Monoclinic Ta5Ti3C4 from first principles

Ta5Ti3C4 was derived from Nb2C (P-3m1) by replacing Nb by Ti, then replacing 62.5% of the Ti by Ta in an ordered pattern.

How was it computed?
Structure relaxed by r2SCAN in our DFT code. Relaxed separately: the hybrid HSE06 (our DFT code) and PBEsol (our DFT code).

Computing times, on virtual CPUs of a shared AMD EPYC server
Method | k-points | One run
r2SCAN (our DFT code) | 6×6×6 | 2.9 min on 1 CPU
PBEsol (our DFT code) | 6×6×6 | 1.9 min on 1 CPU
r2SCAN+SOC (our DFT code) | 6×6×6 | 4.9 min on 2 CPUs
HSE06 (our DFT code) | 6×6×6 | 4.9 min on 6 CPUs
One run is the wall time to compute the 12-atom cell from scratch, at fixed geometry with those k-points, plus any analysis of its bands, orbitals and charges, which differs between methods.

The formation energy's elemental references include diamond-cubic C. HSE06 tends to make a metal's bands too wide and its moments too large, so a GGA is often nearer to measurement. The density of states is a broadened average over interpolated bands, and can be 20% or more from the value at the Fermi level itself.

Where are the atoms?
data_Ta5Ti3C4
_symmetry_space_group_name_H-M 'Cm'
_symmetry_Int_Tables_number 8
_cell_length_a 10.727
_cell_length_b 6.152
_cell_length_c 4.916
_cell_angle_alpha 90
_cell_angle_beta 91.15
_cell_angle_gamma 90
loop_
_atom_site_label
_atom_site_fract_x
_atom_site_fract_y
_atom_site_fract_z
C1 0.9999 0 0
C2 0.5 0 0.0023
C3 0.2502 0.2498 0.0011
Ta1 0.4179 0.2506 0.2511
Ti1 0.6705 0 0.2483
Ti2 0.1695 0 0.2517
Ti3 0.8301 0 0.7497
Ta2 0.3299 0 0.7424
Ta3 0.082 0.2491 0.7505

What does the calculation predict?
Formation energy (eV/atom): r2SCAN gives −0.735, HSE06 gives −0.766, PBEsol gives −0.661
Volume per atom (Å³): r2SCAN gives 13.51, HSE06 gives 13.43, PBEsol gives 13.26
Density of states within 0.4 eV of E_F (states/eV per atom): r2SCAN gives 0.59, HSE06 gives 0.49, PBEsol gives 0.64

It has no band gap in r2SCAN, and the states at the Fermi level are mainly Ta d and Ti d. It has none in HSE06 either. GAM in the program VASP disagrees on the formation energy, giving −0.261 eV/atom.

What is known of its stability?
At 0 K, r2SCAN finds no imaginary vibration at the zone centre, though PBEsol finds it unstable against strain.